Relaxed structures: In3P2As

Superlattices of In3P2As and Ga3P2As were built with (110) interfaces. Each has n planes of In and then n of Ga, and n was varied. Indices refer to the conventional cell of the ordered crystal (I-4m2). On the cubic axes of the simpler crystal in which P and As aren't told apart, (110) is of the type {100}. Each stands free: its atoms and lattice relaxed, so the two kinds of layer share one in-plane lattice. The two pure crystals are given unstrained, in the same structure.

In3Ga3P4As2 (C222), 1 + 1 superlattice, relaxed in PBEsol (VASP):
{"group": "C222", "cell": {"a": 5.713, "b": 17.137, "c": 5.763}, "sites": [["As", "4k", 0.25, 0.25, 0.2288], ["Ga", "2b", 0, 0.5, 0], ["Ga", "4g", 0, 0.1621, 0], ["In", "2d", 0, 0, 0.5], ["In", "4h", 0, 0.3368, 0.5], ["P", "8l", 0.2493, 0.4187, 0.7706]]}

In3Ga3P4As2 (C222), 1 + 1 superlattice, relaxed in r2SCAN (VASP):
{"group": "C222", "cell": {"a": 5.729, "b": 17.188, "c": 5.783}, "sites": [["As", "4k", 0.25, 0.25, 0.729], ["Ga", "2c", 0, 0.5, 0.5], ["Ga", "4h", 0, 0.1624, 0.5], ["In", "2a", 0, 0, 0], ["In", "4g", 0, 0.3367, 0], ["P", "8l", 0.2494, 0.4186, 0.2708]]}

In3Ga3P4As2 (C222), 2 + 2 superlattice, relaxed in HSE06 (VASP):
{"group": "C222", "cell": {"a": 5.734, "b": 17.227, "c": 11.563}, "sites": [["As", "2a", 0, 0, 0], ["As", "2d", 0, 0, 0.5], ["As", "4j", 0, 0.5, 0.2687], ["Ga", "4k", 0.25, 0.25, 0.6158], ["Ga", "8l", 0.25, 0.0872, 0.384], ["In", "4k", 0.25, 0.25, 0.1342], ["In", "8l", 0.25, 0.087, 0.8661], ["P", "4g", 0, 0.3314, 0], ["P", "4h", 0, 0.3315, 0.5], ["P", "8l", 0.0004, 0.1686, 0.7307]]}

In3Ga3P4As2 (C222), 2 + 2 superlattice, relaxed in PBEsol (VASP):
{"group": "C222", "cell": {"a": 5.713, "b": 17.14, "c": 11.526}, "sites": [["As", "2a", 0, 0, 0], ["As", "2d", 0, 0, 0.5], ["As", "4j", 0, 0.5, 0.2693], ["Ga", "4k", 0.25, 0.25, 0.6154], ["Ga", "8l", 0.25, 0.4125, 0.3842], ["In", "4k", 0.25, 0.25, 0.1346], ["In", "8l", 0.25, 0.0872, 0.8658], ["P", "4g", 0, 0.3312, 0], ["P", "4h", 0, 0.3314, 0.5], ["P", "8l", 0.0005, 0.1687, 0.7299]]}

In3Ga3P4As2 (C222), 2 + 2 superlattice, relaxed in r2SCAN (VASP):
{"group": "C222", "cell": {"a": 5.729, "b": 17.188, "c": 11.565}, "sites": [["As", "2a", 0, 0, 0], ["As", "2d", 0, 0, 0.5], ["As", "4j", 0, 0.5, 0.2694], ["Ga", "4k", 0.25, 0.25, 0.6153], ["Ga", "8l", 0.2499, 0.4127, 0.3844], ["In", "4k", 0.25, 0.25, 0.1347], ["In", "8l", 0.2499, 0.0871, 0.8657], ["P", "4g", 0, 0.3313, 0], ["P", "4h", 0, 0.3315, 0.5], ["P", "8l", 0.0005, 0.1686, 0.7297]]}

Ga3P2As (I-4m2), relaxed in HSE06 (VASP):
{"group": "I-4m2", "cell": {"a": 3.911, "c": 16.589}, "sites": [["As", "2a", 0, 0, 0], ["Ga", "2c", 0, 0.5, 0.25], ["Ga", "4f", 0, 0.5, 0.5872], ["P", "4e", 0, 0, 0.3315]]}
